Relaxed structures: C30H20OS

In C30H20OS, every S atom was replaced by Se or Te. Each began in the structure of C30H20OS, and the atoms and the lattice relaxed within its symmetry.

C30H20OS (P-1), relaxed in rVV10:
{"group": "P-1", "cell": {"a": 8.561, "b": 11.342, "c": 11.373, "alpha": 74.29, "beta": 79.04, "gamma": 86.86}, "sites": [["C", "2i", 0.0232, 0.684, 0.6667], ["C", "2i", 0.0238, 0.3499, 0.4283], ["C", "2i", 0.0843, 0.6544, 0.4586], ["C", "2i", 0.0986, 0.9885, 0.2483], ["C", "2i", 0.145, 0.0337, 0.3364], ["C", "2i", 0.1823, 0.725, 0.6563], ["C", "2i", 0.1974, 0.6254, 0.9931], ["C", "2i", 0.1982, 0.0033, 0.1292], ["C", "2i", 0.1998, 0.2717, 0.7895], ["C", "2i", 0.2166, 0.5115, 0.9667], ["C", "2i", 0.2361, 0.7617, 0.7507], ["C", "2i", 0.2382, 0.6912, 0.4448], ["C", "2i", 0.2484, 0.6459, 0.0954], ["C", "2i", 0.2516, 0.375, 0.6923], ["C", "2i", 0.2609, 0.1561, 0.7838], ["C", "2i", 0.2929, 0.4171, 0.0423], ["C", "2i", 0.2941, 0.7264, 0.5417], ["C", "2i", 0.2956, 0.0922, 0.3133], ["C", "2i", 0.3253, 0.5507, 0.1702], ["C", "2i", 0.3426, 0.0608, 0.1024], ["C", "2i", 0.3465, 0.1371, 0.4022], ["C", "2i", 0.3478, 0.4371, 0.1436], ["C", "2i", 0.3654, 0.3624, 0.5905], ["C", "2i", 0.3745, 0.1441, 0.6818], ["C", "2i", 0.3923, 0.8076, 0.7344], ["C", "2i", 0.3987, 0.1043, 0.194], ["C", "2i", 0.429, 0.2469, 0.5844], ["C", "2i", 0.4494, 0.8463, 0.8266], ["C", "2i", 0.4518, 0.7652, 0.526], ["C", "2i", 0.4995, 0.1875, 0.3828], ["H", "2i", 0.0154, 0.0574, 0.7328], ["H", "2i", 0.0435, 0.6302, 0.3831], ["H", "2i", 0.0625, 0.3194, 0.2485], ["H", "2i", 0.0688, 0.0253, 0.4265], ["H", "2i", 0.1098, 0.2802, 0.8687], ["H", "2i", 0.1458, 0.3796, 0.4177], ["H", "2i", 0.1566, 0.9692, 0.0599], ["H", "2i", 0.1747, 0.497, 0.8869], ["H", "2i", 0.2022, 0.4653, 0.694], ["H", "2i", 0.2184, 0.0747, 0.8575], ["H", "2i", 0.23, 0.7354, 0.1143], ["H", "2i", 0.2658, 0.1313, 0.4901], ["H", "2i", 0.3101, 0.3283, 0.0217], ["H", "2i", 0.3206, 0.6978, 0.3577], ["H", "2i", 0.3698, 0.5656, 0.2487], ["H", "2i", 0.3708, 0.844, 0.9142], ["H", "2i", 0.403, 0.4427, 0.5139], ["H", "2i", 0.4087, 0.364, 0.2016], ["H", "2i", 0.4176, 0.0742, 0.0109], ["H", "2i", 0.421, 0.0541, 0.6768], ["O", "2i", 0.1038, 0.8602, 0.9433], ["S", "2i", 0.0951, 0.7484, 0.896]]}
